Relaxed structures: BN

One point defect at a time was put into strained BN: B vacancy; N vacancy; B-on-N antisite. The perfect cell has 32 atoms. Its lattice was held, and the atoms relaxed.

BN (I-4m2), under -2% of biaxial strain in the (001) plane, relaxed in PBE (Quantum ESPRESSO):
{"group": "I-4m2", "cell": {"a": 2.511, "c": 3.655}, "sites": [["B", "2a", 0, 0, 0], ["N", "2c", 0, 0.5, 0.25]]}

A neutral B vacancy in BN (I-4m2), under -2% of biaxial strain in the (001) plane, 32-atom cell, spin-polarized, relaxed in PBE (Quantum ESPRESSO):
{"group": "I-42m", "cell": {"a": 7.104, "c": 7.31}, "sites": [["B", "2b", 0, 0, 0.5], ["B", "4c", 0, 0.5, 0], ["B", "8i", 0.2478, 0.2478, 0.0009], ["B", "16j", 0.0005, 0.2492, 0.2496], ["N", "8i", 0.1246, 0.1246, 0.3749], ["N", "8i", 0.1345, 0.1345, 0.8641], ["N", "16j", 0.1238, 0.3743, 0.124]]}

A neutral N vacancy in BN (I-4m2), under -2% of biaxial strain in the (001) plane, 32-atom cell, spin-polarized, relaxed in PBE (Quantum ESPRESSO):
{"group": "I-42m", "cell": {"a": 7.104, "c": 7.31}, "sites": [["B", "8i", 0.1178, 0.1178, 0.1375], ["B", "8i", 0.1282, 0.1282, 0.6227], ["B", "16j", 0.1229, 0.3728, 0.8759], ["N", "2b", 0, 0, 0.5], ["N", "4c", 0, 0.5, 0], ["N", "8i", 0.2422, 0.2422, 0.0002], ["N", "16j", 0.0007, 0.2504, 0.7461]]}

A neutral B-on-N antisite in BN (I-4m2), under -2% of biaxial strain in the (001) plane, 32-atom cell, relaxed in PBE (Quantum ESPRESSO):
{"group": "Fmm2", "cell": {"a": 10.046, "b": 10.046, "c": 7.31}, "sites": [["B", "4a", 0, 0, 0.9808], ["B", "8c", 0, 0.1248, 0.1461], ["B", "8c", 0, 0.1263, 0.6269], ["B", "8d", 0.1251, 0, 0.3796], ["B", "8d", 0.1318, 0, 0.8655], ["B", "16e", 0.1263, 0.2472, 0.8757], ["B", "16e", 0.249, 0.1252, 0.1224], ["N", "4a", 0, 0, 0.5014], ["N", "8b", 0.25, 0.25, 0.499], ["N", "8c", 0, 0.242, 0.9989], ["N", "8d", 0.2477, 0, 0.4994], ["N", "16e", 0.1256, 0.1252, 0.2551], ["N", "16e", 0.1277, 0.1273, 0.7441]]}
